Relaxed structures: TaPtZn2

In TaPtZn2, one Ta atom in 8 was replaced by Mn or W. All runs used one cell of 32 atoms, in which the atoms and the lattice relaxed.

TaPtZn2 (P4mm), relaxed in PBEsol:
{"group": "P4mm", "cell": {"a": 2.844, "c": 7.29}, "sites": [["Pt", "1b", 0.5, 0.5, 0.734], ["Ta", "1a", 0, 0, 0.001], ["Zn", "1a", 0, 0, 0.4922], ["Zn", "1b", 0.5, 0.5, 0.2608]]}

TaPtZn2 (P4mm), relaxed in r2SCAN+rVV10:
{"group": "P4mm", "cell": {"a": 2.852, "c": 7.264}, "sites": [["Pt", "1b", 0.5, 0.5, 0.7326], ["Ta", "1a", 0, 0, 0.0016], ["Zn", "1a", 0, 0, 0.4916], ["Zn", "1b", 0.5, 0.5, 0.2622]]}

Mn substituting for Ta in TaPtZn2 (P4mm), 1 in 8, spin-polarized, relaxed in r2SCAN:
{"group": "I4mm", "cell": {"a": 8.068, "c": 14.643}, "sites": [["Mn", "2a", 0, 0, 0.0042], ["Pt", "8d", 0, 0.2488, 0.1345], ["Pt", "8d", 0, 0.2506, 0.6304], ["Ta", "2a", 0, 0, 0.4958], ["Ta", "4b", 0, 0.5, 0.4992], ["Ta", "8c", 0.2482, 0.2482, 0.0007], ["Zn", "2a", 0, 0, 0.2558], ["Zn", "2a", 0, 0, 0.7489], ["Zn", "4b", 0, 0.5, 0.2519], ["Zn", "8c", 0.2467, 0.2467, 0.7542], ["Zn", "8d", 0, 0.2439, 0.8716], ["Zn", "8d", 0, 0.2523, 0.3689]]}

Mn substituting for Ta in TaPtZn2 (P4mm), 1 in 8, spin-polarized, relaxed in PBEsol:
{"group": "I4mm", "cell": {"a": 7.986, "c": 14.671}, "sites": [["Mn", "2a", 0, 0, 0.0049], ["Pt", "8d", 0, 0.2474, 0.1341], ["Pt", "8d", 0, 0.2512, 0.6289], ["Ta", "2a", 0, 0, 0.4967], ["Ta", "4b", 0, 0.5, 0.4981], ["Ta", "8c", 0.2435, 0.2435, 0.0011], ["Zn", "2a", 0, 0, 0.2566], ["Zn", "2a", 0, 0, 0.7475], ["Zn", "4b", 0, 0.5, 0.2526], ["Zn", "8c", 0.2462, 0.2462, 0.754], ["Zn", "8d", 0, 0.2407, 0.872], ["Zn", "8d", 0, 0.2511, 0.3702]]}

Mn substituting for Ta in TaPtZn2 (P4mm), 1 in 8, spin-polarized, relaxed in r2SCAN+rVV10:
{"group": "I4mm", "cell": {"a": 8.04, "c": 14.559}, "sites": [["Mn", "2a", 0, 0, 0.0038], ["Pt", "8d", 0, 0.2487, 0.1348], ["Pt", "8d", 0, 0.2507, 0.6307], ["Ta", "2a", 0, 0, 0.4957], ["Ta", "4b", 0, 0.5, 0.4989], ["Ta", "8c", 0.2478, 0.2478, 0.0005], ["Zn", "2a", 0, 0, 0.2562], ["Zn", "2a", 0, 0, 0.7491], ["Zn", "4b", 0, 0.5, 0.2524], ["Zn", "8c", 0.2468, 0.2468, 0.7546], ["Zn", "8d", 0, 0.2437, 0.871], ["Zn", "8d", 0, 0.2521, 0.3685]]}

W substituting for Ta in TaPtZn2 (P4mm), 1 in 8, relaxed in r2SCAN:
{"group": "I4mm", "cell": {"a": 8.053, "c": 14.695}, "sites": [["Pt", "8d", 0, 0.2484, 0.1338], ["Pt", "8d", 0, 0.2504, 0.6324], ["Ta", "2a", 0, 0, 0.4989], ["Ta", "4b", 0, 0.5, 0.4992], ["Ta", "8c", 0.246, 0.246, 0.9997], ["W", "2a", 0, 0, 0.9985], ["Zn", "2a", 0, 0, 0.2557], ["Zn", "2a", 0, 0, 0.7513], ["Zn", "4b", 0, 0.5, 0.2533], ["Zn", "8c", 0.2496, 0.2496, 0.7536], ["Zn", "8d", 0, 0.2482, 0.8695], ["Zn", "8d", 0, 0.2505, 0.3706]]}

W substituting for Ta in TaPtZn2 (P4mm), 1 in 8, relaxed in PBEsol:
{"group": "I4mm", "cell": {"a": 8.013, "c": 14.636}, "sites": [["Pt", "8d", 0, 0.2485, 0.1333], ["Pt", "8d", 0, 0.2504, 0.6321], ["Ta", "2a", 0, 0, 0.4989], ["Ta", "4b", 0, 0.5, 0.4992], ["Ta", "8c", 0.2464, 0.2464, 0.9997], ["W", "2a", 0, 0, 0.9988], ["Zn", "2a", 0, 0, 0.2557], ["Zn", "2a", 0, 0, 0.7515], ["Zn", "4b", 0, 0.5, 0.2536], ["Zn", "8c", 0.2497, 0.2497, 0.7538], ["Zn", "8d", 0, 0.2479, 0.8698], ["Zn", "8d", 0, 0.2503, 0.3707]]}

W substituting for Ta in TaPtZn2 (P4mm), 1 in 8, relaxed in r2SCAN+rVV10:
{"group": "I4mm", "cell": {"a": 8.028, "c": 14.606}, "sites": [["Pt", "8d", 0, 0.2484, 0.1342], ["Pt", "8d", 0, 0.2504, 0.6328], ["Ta", "2a", 0, 0, 0.4986], ["Ta", "4b", 0, 0.5, 0.499], ["Ta", "8c", 0.2461, 0.2461, 0.9994], ["W", "2a", 0, 0, 0.9983], ["Zn", "2a", 0, 0, 0.2561], ["Zn", "2a", 0, 0, 0.7518], ["Zn", "4b", 0, 0.5, 0.2537], ["Zn", "8c", 0.2496, 0.2496, 0.754], ["Zn", "8d", 0, 0.2482, 0.869], ["Zn", "8d", 0, 0.2505, 0.37]]}
